Orthorhombic K2MnGe2O6 from first principles

The starting structure is that of K2ZnGe2O6 (C2221), with Zn replaced by Mn.

VASP relaxed the atoms and the lattice in PBE+U, with PBE PAW potentials (O, K_sv, Mn_pv, Ge_d), a 520 eV cutoff, Gaussian smearing of 0.05 eV, U = 3.9 eV on Mn d and 4×4×2 k-points along the computed cell's own vectors. r2SCAN was run once at that geometry, with no U, from the same starting spins. The spins are collinear and spin–orbit coupling is left out, so no moment has an orbital part. An atom's moment is the part within a sphere round it, so the atoms' moments needn't add up to the cell's. In a test, such moments on V to Ni lay typically 0.2 to 0.4 μB from measured ordered moments. In a test, a search of spin orders like the one below ended with antiparallel spins for three in four known antiferromagnets, and with parallel ones for seven in eight ferromagnets.

Computing times, on virtual CPUs of a shared server
Method | k-points | Work | Runs | Total CPU time
PBE+U (VASP) | 4×4×2 | 1 cell of 22 atoms, relaxed | 3 | 72 min
r2SCAN (VASP) | 4×4×2 | 1 cell of 22 atoms, fixed geometry | 1 | 62 min
A total includes any relaxation, mostly from another method's geometry, and further runs for band edges, spin states, other properties or references, whose cells and meshes can differ.

The PBE+U formation energy is against the pure elements, each relaxed by the same method but with no U on Mn. It includes the fitted corrections of Wang et al. (2021) that the Materials Project uses: −0.687 eV for each O and −1.668 eV for each Mn. In a test on known compounds, such values lay typically 0.05 eV per atom from measured enthalpies, and over 0.18 in one case of ten. It doesn't show whether the crystal is stable against other compounds.

The crystal is orthorhombic (C2221). Its 22-atom cell in fractional coordinates:
a, b, c = 6.092, 6.092, 11.027 Å; α, β, γ = 90°, 90°, 114.81°
O 0.6243 0.9463 0.3173
O 0.5322 0.7314 0.6148
O 0.7314 0.5322 0.3852
O 0.3757 0.0537 0.8173
O 0.9979 0.9979 0.5
O 0.4678 0.2686 0.1148
O 0.0805 0.9195 0.25
O 0.2686 0.4678 0.8852
O 0.0021 0.0021 0
O 0.9195 0.0805 0.75
O 0.0537 0.3757 0.1827
O 0.9463 0.6243 0.6827
K 0.7667 0.4262 0.9185
K 0.5738 0.2333 0.5815
K 0.2333 0.5738 0.4185
K 0.4262 0.7667 0.0815
Mn 0.7088 0.2912 0.25
Mn 0.2912 0.7088 0.75
Ge 0.8422 0.8456 0.3612
Ge 0.1544 0.1578 0.1388
Ge 0.1578 0.1544 0.8612
Ge 0.8456 0.8422 0.6388

Spin moments in μB, in the same order of atoms:
PBE+U: 0.02 0.02 0.02 0.02 0.01 0.02 0.00 0.02 0.01 0.00 0.02 0.02 0.00 0.00 0.00 0.00 4.58 4.58 0.02 0.02 0.02 0.02
r2SCAN: 0.04 0.04 0.04 0.04 0.01 0.04 0.00 0.04 0.01 0.00 0.04 0.04 0.00 0.00 0.00 0.00 4.47 4.47 0.02 0.02 0.02 0.02

Net spin moment of the 22-atom cell: PBE+U gives 10.00 μB, r2SCAN gives 9.98 μB
Formation energy: PBE+U gives −2.156 eV/atom
Volume: PBE+U gives 16.89 Å³ per atom

In PBE+U the state given has parallel spins, and a gap at the computed k-points. Its spins started with sizes of 5 μB on Mn. The crystal was first relaxed from a start with parallel spins, and one other pattern of signs was then tried at that geometry. The first state is the one given. The other had antiparallel spins that cancel, and lay within 1 meV per atom of Mn of it, above or below. So small a difference leaves the true order open. The relaxation kept the symmetry of the atoms and their starting spins. Any distortions of under 0.02 Å were then averaged out.